Relaxed structures: Zr2GeSiS2

One point defect at a time was put into Zr2GeSiS2: Ge vacancy; Zr vacancy; Ge interstitial. The perfect cell has 24 atoms. Its lattice was held, and the atoms relaxed.

Zr2GeSiS2 (P-4m2), relaxed in PBEsol (VASP):
{"group": "P-4m2", "cell": {"a": 3.562, "c": 7.996}, "sites": [["Ge", "1a", 0, 0, 0], ["S", "2g", 0, 0.5, 0.3788], ["Si", "1b", 0.5, 0.5, 0], ["Zr", "2g", 0, 0.5, 0.7265]]}

A neutral Ge vacancy in Zr2GeSiS2 (P-4m2), 24-atom cell, relaxed in PBEsol (VASP):
{"group": "I-4m2", "cell": {"a": 7.124, "c": 15.991}, "sites": [["Ge", "2b", 0, 0, 0.5], ["Ge", "4f", 0, 0.5, 0.0015], ["S", "8i", 0, 0.2461, 0.1868], ["S", "8i", 0, 0.2499, 0.6905], ["Si", "8g", 0.2418, 0.2418, 0], ["Zr", "8i", 0, 0.25, 0.3627], ["Zr", "8i", 0, 0.256, 0.8638]]}

A neutral Zr vacancy in Zr2GeSiS2 (P-4m2), 24-atom cell, spin-polarized, relaxed in PBEsol (VASP):
23
Lattice="0 -7.1236 0 7.1236 0 0 -3.5618 -3.5618 7.9957" pbc="T T T"
Zr 1.778 -7.128 2.251
Zr 5.346 -7.128 2.251
Zr 1.778 -3.557 2.251
Zr 5.346 -3.557 2.251
S 3.562 -5.343 3.032
S 0 -1.781 3.034
S 0 -5.343 3.057
S 3.562 -1.781 3.057
S -1.793 -7.115 4.976
S 1.793 -7.115 4.976
S -1.793 -3.571 4.976
S 1.793 -3.571 4.976
Zr 3.562 -5.343 5.706
Zr 3.562 -8.904 5.755
Zr 0 -5.343 5.75
Ge 0 -10.647 7.945
Ge 0 -7.162 7.945
Si -1.782 -8.904 7.991
Si 1.782 -8.904 7.991
Ge 3.562 -7.105 7.983
Si -1.767 -5.343 7.993
Si 1.767 -5.343 7.993
Ge 3.562 -3.58 7.983

A neutral Ge interstitial in Zr2GeSiS2 (P-4m2), 24-atom cell, relaxed in PBEsol (VASP):
25
Lattice="0 -7.1236 0 7.1236 0 0 -3.5618 -3.5618 7.9957" pbc="T T T"
Ge 3.562 -7.12 0.039
Si 1.822 -5.343 0.039
Si 5.302 -5.343 0.039
Ge 3.562 -3.565 0.039
Ge 0 -1.781 1.168
Zr 1.793 -7.095 2.202
Zr 5.331 -7.095 2.202
Zr 1.793 -3.59 2.202
Zr 5.331 -3.59 2.202
S 0 -5.343 2.98
S 3.562 -1.781 2.963
S 3.562 -5.343 3.122
S 0 -1.781 3.45
S -1.788 -7.113 4.952
S 1.788 -7.113 4.952
S -1.788 -3.572 4.952
S 1.788 -3.572 4.952
Zr 3.562 -8.904 5.654
Zr 0 -5.343 5.707
Zr 0 -8.904 5.941
Zr 3.562 -5.343 5.871
Ge 3.562 -10.474 7.822
Ge 3.562 -7.335 7.822
Si -1.615 -5.343 7.835
Si 1.615 -5.343 7.835
